Pd2HgCoO4 (C2/m)

The starting structure is that of PtCoO2 (R-3m), with half of the Co replaced by Hg and Pt replaced by Pd in one ordered arrangement.

The geometry is from LDA (Quantum ESPRESSO, 40 Ry cutoff) under symmetry constraints. Values from the machine-learned potential PET-OMAD-S follow a separate relaxation.

Computing times, on virtual CPUs of a shared server
Method | k-points | One run
LDA (Quantum ESPRESSO) | 13×6×13 | 2 min on 16 CPUs
PET-OMAD-S | n/a | under 1 s on 1 CPU
One run is the wall time to compute the 8-atom cell from scratch, at fixed geometry with those k-points, plus any analysis of its bands, orbitals and charges, which differs between methods.

The density of states is a broadened average over interpolated bands, and can be 20% or more from the value at the Fermi level itself. The properties listed below are for a state with no moment on Co.

Method | Formation energy (eV/atom) | Volume per atom (Å³) | Bulk modulus (GPa) | Density of states at E_F (states/eV per atom)
LDA | −0.695 | 12.29 | n/a | 0.46
PET-OMAD-S | n/a | 12.76 | 134 | n/a

It has no band gap in LDA, and the states at the Fermi level are mainly O p, Pd d and Co d.

At 0 K, PET-OMAD-S finds a vibration that is very soft or unstable.

The crystal is monoclinic (C2/m). Its primitive cell in POSCAR format:
Pd2HgCoO4
1.0
0 2.7988 0
-0.4978 0 5.9261
5.915 -1.3994 0.1654
O Co Pd Hg
4 1 2 1
Direct
0.0775 0.1525 0.155
0.9225 0.8475 0.845
0.5946 0.7699 0.1891
0.4054 0.2301 0.8109
0.5 0 0
0.7564 0.8126 0.5129
0.2436 0.1874 0.4871
0 0.5 0